Relaxed structures: HfZrO4

In HfZrO4, one Hf atom in 4 was replaced by Y or In. All runs used one cell of 24 atoms, in which the atoms and the lattice relaxed.

Y substituting for Hf in HfZrO4 (Pban), 1 in 4, spin-polarized, relaxed in r2SCAN (VASP):
{"group": "F222", "cell": {"a": 10.235, "b": 10.289, "c": 10.37}, "sites": [["Hf", "4a", 0, 0, 0], ["Hf", "8i", 0.25, 0.0034, 0.25], ["O", "16k", 0.1164, 0.1082, 0.1478], ["O", "16k", 0.1211, 0.1342, 0.9021], ["O", "16k", 0.1283, 0.1201, 0.6521], ["O", "16k", 0.1313, 0.1393, 0.3881], ["Y", "4b", 0, 0, 0.5], ["Zr", "8h", 0.25, 0.25, 0.5022], ["Zr", "8j", 0.0006, 0.25, 0.25]]}

Y substituting for Hf in HfZrO4 (Pban), 1 in 4, spin-polarized, relaxed in PBEsol (VASP):
{"group": "F222", "cell": {"a": 10.196, "b": 10.233, "c": 10.29}, "sites": [["Hf", "4a", 0, 0, 0], ["Hf", "8i", 0.25, 0.003, 0.25], ["O", "16k", 0.116, 0.1099, 0.1457], ["O", "16k", 0.1233, 0.1324, 0.8992], ["O", "16k", 0.127, 0.1208, 0.6499], ["O", "16k", 0.1324, 0.1377, 0.3865], ["Y", "4b", 0, 0, 0.5], ["Zr", "8h", 0.25, 0.25, 0.502], ["Zr", "8j", 0.0006, 0.25, 0.25]]}

In substituting for Hf in HfZrO4 (Pban), 1 in 4, spin-polarized, relaxed in r2SCAN (VASP):
{"group": "F222", "cell": {"a": 10.213, "b": 10.229, "c": 10.389}, "sites": [["Hf", "4d", 0.25, 0.25, 0.75], ["Hf", "8e", 0.2483, 0, 0.5], ["In", "4c", 0.25, 0.25, 0.25], ["O", "16k", 0.1201, 0.1163, 0.0939], ["O", "16k", 0.1228, 0.1244, 0.3521], ["O", "16k", 0.1251, 0.129, 0.8457], ["O", "16k", 0.128, 0.1249, 0.5979], ["Zr", "8f", 0, 0.2498, 0], ["Zr", "8g", 0, 0, 0.2486]]}

In substituting for Hf in HfZrO4 (Pban), 1 in 4, spin-polarized, relaxed in PBEsol (VASP):
{"group": "F222", "cell": {"a": 10.182, "b": 10.198, "c": 10.293}, "sites": [["Hf", "4d", 0.25, 0.25, 0.75], ["Hf", "8e", 0.2484, 0, 0.5], ["In", "4c", 0.25, 0.25, 0.25], ["O", "16k", 0.1187, 0.1158, 0.096], ["O", "16k", 0.124, 0.1244, 0.3544], ["O", "16k", 0.1263, 0.1286, 0.8482], ["O", "16k", 0.1264, 0.1242, 0.6003], ["Zr", "8f", 0, 0.25, 0], ["Zr", "8g", 0, 0, 0.2485]]}
